Relaxed structures: FeB

Films of FeB with (001) faces were cut to different thicknesses. Each has the bulk's composition, and bare surfaces. The in-plane lattice was held at the bulk's, and all atoms relaxed.

The (001) surface of FeB (Pnma), 4.0 Å film, spin-polarized, relaxed in PBE (VASP):
8
Lattice="5.41 0 0 0 2.9464 0 0 0 15.9604" pbc="T T F"
B 2.988 0.737 6.554
Fe 4.456 2.21 6.6
B 2.365 2.21 7.046
Fe 1.011 0.737 7.443
Fe 3.716 0.737 8.518
B 5.07 2.21 8.914
B 0.283 0.737 9.407
Fe 1.751 2.21 9.36

The (001) surface of FeB (Pnma), 6.0 Å film, spin-polarized, relaxed in PBE (VASP):
12
Lattice="5.41 0 0 0 2.9464 0 0 0 17.9578" pbc="T T F"
B 2.921 0.737 6.521
Fe 4.372 2.21 6.585
B 2.358 2.21 7.07
Fe 0.969 0.737 7.452
Fe 3.649 0.737 8.521
B 5.208 2.21 8.519
B 0.202 0.737 9.439
Fe 1.761 2.21 9.437
Fe 4.441 2.21 10.506
B 3.052 0.737 10.888
Fe 1.037 0.737 11.373
B 2.489 2.21 11.437

The (001) surface of FeB (Pnma), 8.0 Å film, spin-polarized, relaxed in PBE (VASP):
16
Lattice="5.41 0 0 0 2.9464 0 0 0 19.9552" pbc="T T F"
B 2.953 0.737 6.48
Fe 4.403 2.21 6.566
B 2.377 2.21 6.996
Fe 1.011 0.737 7.436
Fe 3.68 0.737 8.494
B 5.241 2.21 8.486
B 0.209 0.737 9.419
Fe 1.765 2.21 9.468
B 2.914 0.737 10.536
Fe 4.47 2.21 10.488
Fe 0.975 0.737 11.461
B 2.536 2.21 11.469
Fe 3.716 0.737 12.519
B 5.082 2.21 12.96
Fe 1.698 2.21 13.389
B 0.248 0.737 13.475
